Relaxed structures: YPtAg2

In YPtAg2, one Ag atom in 18 was replaced by Mg, Cu or In. All runs used one cell of 36 atoms, in which the atoms and the lattice relaxed.

YPtAg2 (I4/mmm), relaxed in PBEsol:
{"group": "I4/mmm", "cell": {"a": 4.023, "c": 9.006}, "sites": [["Ag", "4d", 0, 0.5, 0.25], ["Pt", "2b", 0, 0, 0.5], ["Y", "2a", 0, 0, 0]]}

YPtAg2 (I4/mmm), relaxed in HSE06:
{"group": "I4/mmm", "cell": {"a": 4.052, "c": 9.241}, "sites": [["Ag", "4d", 0, 0.5, 0.25], ["Pt", "2b", 0, 0, 0.5], ["Y", "2a", 0, 0, 0]]}

Mg substituting for Ag in YPtAg2 (I4/mmm), 1 in 18, relaxed in r2SCAN:
{"group": "I-4m2", "cell": {"a": 12.198, "c": 9.159}, "sites": [["Ag", "2c", 0, 0.5, 0.25], ["Ag", "8h", 0.1661, 0.3339, 0.75], ["Ag", "8h", 0.167, 0.333, 0.25], ["Ag", "8i", 0, 0.1656, 0.2467], ["Ag", "8i", 0, 0.1668, 0.7505], ["Mg", "2d", 0, 0.5, 0.75], ["Pt", "2a", 0, 0, 0], ["Pt", "8g", 0.1666, 0.1666, 0.5], ["Pt", "8i", 0, 0.339, 0.9937], ["Y", "2b", 0, 0, 0.5], ["Y", "8g", 0.1668, 0.1668, 0], ["Y", "8i", 0, 0.3281, 0.4941]]}

Mg substituting for Ag in YPtAg2 (I4/mmm), 1 in 18, relaxed in PBEsol:
{"group": "I-4m2", "cell": {"a": 12.11, "c": 8.995}, "sites": [["Ag", "2d", 0, 0.5, 0.75], ["Ag", "8h", 0.1663, 0.3337, 0.25], ["Ag", "8h", 0.1669, 0.3331, 0.75], ["Ag", "8i", 0, 0.1655, 0.7472], ["Ag", "8i", 0, 0.167, 0.2505], ["Mg", "2c", 0, 0.5, 0.25], ["Pt", "2b", 0, 0, 0.5], ["Pt", "8g", 0.1666, 0.1666, 0], ["Pt", "8i", 0, 0.3383, 0.4954], ["Y", "2a", 0, 0, 0], ["Y", "8g", 0.1668, 0.1668, 0.5], ["Y", "8i", 0, 0.3283, 0.9943]]}

Mg substituting for Ag in YPtAg2 (I4/mmm), 1 in 18, relaxed in HSE06:
{"group": "I-4m2", "cell": {"a": 12.2, "c": 9.218}, "sites": [["Ag", "2c", 0, 0.5, 0.25], ["Ag", "8h", 0.1658, 0.3342, 0.75], ["Ag", "8h", 0.1672, 0.3328, 0.25], ["Ag", "8i", 0, 0.1655, 0.2469], ["Ag", "8i", 0, 0.167, 0.7502], ["Mg", "2d", 0, 0.5, 0.75], ["Pt", "2a", 0, 0, 0], ["Pt", "8g", 0.1667, 0.1667, 0.5], ["Pt", "8i", 0, 0.3389, 0.9941], ["Y", "2b", 0, 0, 0.5], ["Y", "8g", 0.1667, 0.1667, 0], ["Y", "8i", 0, 0.3282, 0.4939]]}

Cu substituting for Ag in YPtAg2 (I4/mmm), 1 in 18, relaxed in r2SCAN:
{"group": "I-4m2", "cell": {"a": 12.15, "c": 9.123}, "sites": [["Ag", "2c", 0, 0.5, 0.25], ["Ag", "8h", 0.1632, 0.3368, 0.75], ["Ag", "8h", 0.1673, 0.3327, 0.25], ["Ag", "8i", 0, 0.1658, 0.75], ["Ag", "8i", 0, 0.1679, 0.2502], ["Cu", "2d", 0, 0.5, 0.75], ["Pt", "2a", 0, 0, 0], ["Pt", "8g", 0.1667, 0.1667, 0.5], ["Pt", "8i", 0, 0.3346, 0.9956], ["Y", "2b", 0, 0, 0.5], ["Y", "8g", 0.167, 0.167, 0], ["Y", "8i", 0, 0.3347, 0.5021]]}

Cu substituting for Ag in YPtAg2 (I4/mmm), 1 in 18, relaxed in PBEsol:
{"group": "I-4m2", "cell": {"a": 12.057, "c": 8.965}, "sites": [["Ag", "2c", 0, 0.5, 0.25], ["Ag", "8h", 0.1636, 0.3364, 0.75], ["Ag", "8h", 0.1671, 0.3329, 0.25], ["Ag", "8i", 0, 0.1659, 0.75], ["Ag", "8i", 0, 0.1677, 0.2502], ["Cu", "2d", 0, 0.5, 0.75], ["Pt", "2a", 0, 0, 0], ["Pt", "8g", 0.1667, 0.1667, 0.5], ["Pt", "8i", 0, 0.3346, 0.996], ["Y", "2b", 0, 0, 0.5], ["Y", "8g", 0.1669, 0.1669, 0], ["Y", "8i", 0, 0.3346, 0.502]]}

Cu substituting for Ag in YPtAg2 (I4/mmm), 1 in 18, relaxed in HSE06:
{"group": "I-4m2", "cell": {"a": 12.141, "c": 9.202}, "sites": [["Ag", "2c", 0, 0.5, 0.25], ["Ag", "8h", 0.1633, 0.3367, 0.75], ["Ag", "8h", 0.1674, 0.3326, 0.25], ["Ag", "8i", 0, 0.1661, 0.75], ["Ag", "8i", 0, 0.1675, 0.2502], ["Cu", "2d", 0, 0.5, 0.75], ["Pt", "2a", 0, 0, 0], ["Pt", "8g", 0.1667, 0.1667, 0.5], ["Pt", "8i", 0, 0.3345, 0.9965], ["Y", "2b", 0, 0, 0.5], ["Y", "8g", 0.1669, 0.1669, 0], ["Y", "8i", 0, 0.3345, 0.5016]]}

In substituting for Ag in YPtAg2 (I4/mmm), 1 in 18, relaxed in r2SCAN:
{"group": "I-4m2", "cell": {"a": 12.241, "c": 9.133}, "sites": [["Ag", "2d", 0, 0.5, 0.75], ["Ag", "8h", 0.1662, 0.3338, 0.75], ["Ag", "8h", 0.1692, 0.3308, 0.25], ["Ag", "8i", 0, 0.165, 0.2501], ["Ag", "8i", 0, 0.1666, 0.7473], ["In", "2c", 0, 0.5, 0.25], ["Pt", "2b", 0, 0, 0.5], ["Pt", "8g", 0.1669, 0.1669, 0], ["Pt", "8i", 0, 0.3371, 0.4943], ["Y", "2a", 0, 0, 0], ["Y", "8g", 0.166, 0.166, 0.5], ["Y", "8i", 0, 0.3277, 0.9952]]}

In substituting for Ag in YPtAg2 (I4/mmm), 1 in 18, relaxed in PBEsol:
{"group": "I-4m2", "cell": {"a": 12.158, "c": 8.962}, "sites": [["Ag", "2c", 0, 0.5, 0.25], ["Ag", "8h", 0.1663, 0.3337, 0.25], ["Ag", "8h", 0.169, 0.331, 0.75], ["Ag", "8i", 0, 0.1652, 0.7502], ["Ag", "8i", 0, 0.1665, 0.2475], ["In", "2d", 0, 0.5, 0.75], ["Pt", "2a", 0, 0, 0], ["Pt", "8g", 0.1668, 0.1668, 0.5], ["Pt", "8i", 0, 0.3368, 0.9956], ["Y", "2b", 0, 0, 0.5], ["Y", "8g", 0.1661, 0.1661, 0], ["Y", "8i", 0, 0.3278, 0.4951]]}

In substituting for Ag in YPtAg2 (I4/mmm), 1 in 18, relaxed in HSE06:
{"group": "I-4m2", "cell": {"a": 12.251, "c": 9.18}, "sites": [["Ag", "2d", 0, 0.5, 0.75], ["Ag", "8h", 0.1663, 0.3337, 0.75], ["Ag", "8h", 0.1689, 0.3311, 0.25], ["Ag", "8i", 0, 0.1649, 0.25], ["Ag", "8i", 0, 0.1667, 0.7471], ["In", "2c", 0, 0.5, 0.25], ["Pt", "2b", 0, 0, 0.5], ["Pt", "8g", 0.1669, 0.1669, 0], ["Pt", "8i", 0, 0.3377, 0.4938], ["Y", "2a", 0, 0, 0], ["Y", "8g", 0.166, 0.166, 0.5], ["Y", "8i", 0, 0.3275, 0.9951]]}
